Relaxed structures: Ta5Ru

Films of Ta5Ru with (100) faces were cut to different thicknesses. Each has the bulk's composition, and bare surfaces. The in-plane lattice was held at the bulk's, and all atoms relaxed.

The (100) surface of Ta5Ru (C2/m), 4.8 Å film, relaxed in r2SCAN (VASP):
6
Lattice="3.2497 0 0 0 6.5046 0 0 0 16.1846" pbc="T T F"
Ta 0 0.023 6.704
Ta 0 3.138 6.704
Ru 1.625 1.581 8.092
Ta 1.625 4.833 8.092
Ta 0 0.023 9.481
Ta 0 3.138 9.481

The (100) surface of Ta5Ru (C2/m), 4.8 Å film, relaxed in PBEsol (Quantum ESPRESSO):
6
Lattice="3.23 0 0 0 6.4417 0 0 0 16.1846" pbc="T T F"
Ta 0 0.019 6.699
Ta 0 3.112 6.699
Ru 1.615 1.565 8.092
Ta 1.615 4.786 8.092
Ta 0 0.019 9.486
Ta 0 3.112 9.486

The (100) surface of Ta5Ru (C2/m), 9.7 Å film, relaxed in r2SCAN (VASP):
12
Lattice="3.2497 0 0 0 6.5046 0 0 0 21.0261" pbc="T T F"
Ta 0 0.164 6.597
Ta 0 2.96 6.602
Ta 1.625 4.816 7.978
Ru 1.625 1.572 8.124
Ta 0 6.444 9.642
Ta 0 3.189 9.662
Ta 1.625 1.55 11.385
Ta 1.625 4.805 11.364
Ru 0 6.422 12.902
Ta 0 3.178 13.048
Ta 1.625 1.325 14.429
Ta 1.625 5.034 14.424

The (100) surface of Ta5Ru (C2/m), 9.7 Å film, relaxed in PBEsol (Quantum ESPRESSO):
12
Lattice="3.23 0 0 0 6.4417 0 0 0 21.0261" pbc="T T F"
Ta 0 0.136 6.629
Ta 0 2.953 6.629
Ta 1.615 4.766 8.004
Ru 1.615 1.553 8.143
Ta 0 6.382 9.646
Ta 0 3.156 9.662
Ta 1.615 1.535 11.38
Ta 1.615 4.761 11.364
Ru 0 6.364 12.883
Ta 0 3.15 13.022
Ta 1.615 1.338 14.397
Ta 1.615 4.964 14.397

The (100) surface of Ta5Ru (C2/m), 14.5 Å film, relaxed in r2SCAN (VASP):
18
Lattice="3.2497 0 0 0 6.5046 0 0 0 25.8676" pbc="T T F"
Ta 0 0.191 6.568
Ta 0 2.985 6.565
Ta 1.625 4.831 7.944
Ru 1.625 1.585 8.102
Ta 0 3.198 9.648
Ta 0 6.439 9.627
Ta 1.625 4.83 11.337
Ta 1.625 1.519 11.351
Ta 0 3.161 12.934
Ru 0 6.413 12.934
Ta 1.625 1.492 14.53
Ta 1.625 4.804 14.516
Ta 0 3.124 16.22
Ta 0 6.387 16.241
Ru 1.625 4.737 17.766
Ta 1.625 1.491 17.924
Ta 0 3.337 19.302
Ta 0 6.131 19.299

The (100) surface of Ta5Ru (C2/m), 14.5 Å film, relaxed in PBEsol (Quantum ESPRESSO):
18
Lattice="3.23 0 0 0 6.4417 0 0 0 25.8676" pbc="T T F"
Ta 0 0.137 6.606
Ta 0 2.949 6.615
Ta 1.615 4.771 7.989
Ru 1.615 1.557 8.139
Ta 0 3.159 9.668
Ta 0 6.374 9.653
Ta 1.615 1.504 11.362
Ta 1.615 4.779 11.352
Ta 0 3.131 12.934
Ru 0 6.351 12.934
Ta 1.615 1.482 14.516
Ta 1.615 4.757 14.506
Ta 0 3.102 16.199
Ta 0 6.328 16.215
Ru 1.615 4.704 17.729
Ta 1.615 1.49 17.879
Ta 0 3.312 19.252
Ta 0 6.124 19.262

The (100) surface of Ta5Ru (C2/m), 19.4 Å film, relaxed in r2SCAN (VASP):
24
Lattice="3.2497 0 0 0 6.5046 0 0 0 30.7091" pbc="T T F"
Ta 0 0.181 6.553
Ta 0 2.975 6.553
Ta 1.625 4.826 7.928
Ru 1.625 1.583 8.083
Ta 0 3.196 9.635
Ta 0 6.439 9.612
Ta 1.625 1.521 11.329
Ta 1.625 4.83 11.316
Ta 0 3.164 12.911
Ru 0 6.417 12.908
Ta 1.625 1.493 14.515
Ta 1.625 4.803 14.502
Ta 0 3.158 16.195
Ta 0 6.351 16.207
Ta 1.625 1.487 17.798
Ru 1.625 4.738 17.801
Ta 0 3.13 19.38
Ta 0 6.325 19.393
Ta 1.625 1.454 21.074
Ta 1.625 4.716 21.097
Ru 0 3.067 22.626
Ta 0 6.328 22.781
Ta 1.625 1.676 24.156
Ta 1.625 4.469 24.156

The (100) surface of Ta5Ru (C2/m), 19.4 Å film, relaxed in PBEsol (Quantum ESPRESSO):
24
Lattice="3.23 0 0 0 6.4417 0 0 0 30.7091" pbc="T T F"
Ta 0 0.133 6.609
Ta 0 2.949 6.618
Ta 1.615 4.768 7.992
Ru 1.615 1.556 8.135
Ta 0 3.155 9.674
Ta 0 6.372 9.655
Ta 1.615 4.775 11.348
Ta 1.615 1.502 11.358
Ta 0 3.129 12.93
Ru 0 6.351 12.927
Ta 1.615 1.48 14.52
Ta 1.615 4.752 14.513
Ta 0 3.125 16.189
Ta 0 6.295 16.196
Ta 1.615 1.476 17.779
Ru 1.615 4.696 17.782
Ta 0 3.103 19.352
Ta 0 6.272 19.361
Ta 1.615 1.45 21.035
Ta 1.615 4.675 21.054
Ru 0 3.049 22.575
Ta 0 6.279 22.717
Ta 1.615 1.656 24.091
Ta 1.615 4.473 24.1
